Nb2Cr3 (I4/mmm)

This crystal was modelled from V2Cr3 (I4/mmm) by replacing V by Nb.

Structure relaxed by r2SCAN in the program VASP. Also run on that structure: RPA@r2SCAN (VASP). Relaxed separately: PBEsol (VASP) and the machine-learned potential SevenNet-0.

Computing times, on virtual CPUs of a shared Intel Xeon server
Method | k-points | One run
r2SCAN (VASP) | 14×14×14 | 5.2 min on 2 CPUs
PBEsol (VASP) | 14×14×14 | 3.4 min on 2 CPUs
MS-B86bl (VASP) | 14×14×14 | 12 min on 1 CPU
RPA@r2SCAN (VASP) | n/a | 2 h on 16 CPUs
SevenNet-0 | n/a | under 1 s on 1 CPU
One run is the wall time to compute the 5-atom cell from scratch, at fixed geometry with those k-points, plus any analysis of its bands, orbitals and charges, which differs between methods. The RPA's time for a cell covers about twenty starts of its program, on the primitive cell and several k-meshes, which count as one run.

The properties listed below are for a state with no moment on Cr. The RPA's numerical error is about 5 meV per atom in a crystal with a clear gap and 15 in one without, or at times three times that, so it doesn't resolve smaller differences. Its formation energies count from magnetic elements whose own energies can be 0.1 to 0.2 eV per atom off. The density of states is a broadened average over interpolated bands, and can be 20% or more from the value at the Fermi level itself.

{"space_group": "I4/mmm (No. 139)", "abc_angstrom": [3.022, 3.022, 15.316], "angles": [90, 90, 90], "sites": [["Nb", "4e", 0, 0, 0.3993], ["Cr", "2a", 0, 0, 0], ["Cr", "4e", 0, 0, 0.2076]]}

Property | r2SCAN | PBEsol | RPA@r2SCAN | SevenNet-0
Formation energy (eV/atom) | 0.234 | 0.071 | 0.065 | 0.075
Volume per atom (Å³) | 13.99 | 13.71 | n/a | 14.22
Density of states at E_F (states/eV per atom) | 0.69 | 0.69 | n/a | n/a

It has no band gap in r2SCAN, and the states at the Fermi level are mainly Cr d.

At 0 K, SevenNet-0 finds it unstable against strain. In r2SCAN it is unstable against its elements.